Crystal record: Hg2Mn6S7Se (P3m1)

This crystal was built from Pb2Cd6S7Se (P3m1; itself made from CdS by substitution) by replacing Pb by Hg, then replacing Cd by Mn.

Method
Structure relaxed by r2SCAN in the program VASP. Also run on that structure: the hybrid HSE06 (VASP).

Computing times, on virtual CPUs of a shared AMD EPYC server
Method | k-points | One run
r2SCAN (VASP) | 9×9×1 | 8.8 min on 16 CPUs
HSE06 (VASP) | 4×4×1 | 21 min on 16 CPUs
One run is the wall time to compute the 16-atom cell from scratch, at fixed geometry with those k-points, plus any analysis of its bands, orbitals and charges, which differs between methods. Semilocal runs correct the energies, forces and stresses of HSE06 (VASP) for a coarse k-mesh, and a single run's time leaves them out.

Spin-orbit coupling is left out of the properties listed below, though the crystal holds Hg. The formation energy's elemental references include antiferromagnetic fcc Mn and the S8 molecule. The HSE06 k-mesh is coarse, which can put its gap about 0.05 eV off. Bulk Hg2Mn6S7Se was computed with parallel spins. At its relaxed geometry under PBEsol, one antiparallel start ends about 155 meV per magnetic atom lower, so the moment, gap and stability given are not the ground state's.

Structure
data_Hg2Mn6S7Se
_symmetry_space_group_name_H-M 'P3m1'
_symmetry_Int_Tables_number 156
_cell_length_a 4.079
_cell_length_b 4.079
_cell_length_c 26.308
_cell_angle_alpha 90
_cell_angle_beta 90
_cell_angle_gamma 120
loop_
_atom_site_label
_atom_site_fract_x
_atom_site_fract_y
_atom_site_fract_z
S1 0.3333 0.6667 0.2211
S2 0 0 0.1004
S3 0.3333 0.6667 0.4751
S4 0 0 0.3404
S5 0.3333 0.6667 0.7148
S6 0 0 0.5945
S7 0 0 0.8344
Se1 0.3333 0.6667 0.9731
Mn1 0.3333 0.6667 0.1284
Mn2 0 0 0.0078
Mn3 0 0 0.2484
Mn4 0.3333 0.6667 0.622
Mn5 0 0 0.5017
Mn6 0 0 0.7423
Hg1 0.3333 0.6667 0.3778
Hg2 0.3333 0.6667 0.8717

Stability
At 0 K, the machine-learned potential MACE-MPA-0 finds no imaginary vibration in a supercell of 64 atoms.

Properties
Band gap (eV): r2SCAN gives 0.47, HSE06 gives 1.29
Formation energy (eV/atom): r2SCAN gives −0.822
Spin moment per atom (μB): r2SCAN gives 1.88, HSE06 gives 1.88
Volume per atom (Å³): r2SCAN gives 23.70

In r2SCAN the valence edge is mainly Mn d and Se p; the conduction edge is mainly Hg s and S s. PBEsol in the program VASP disagrees on the formation energy, giving −0.300 eV/atom. The machine-learned potential MACE-MPA-0 disagrees on the formation energy, giving −0.419 eV/atom.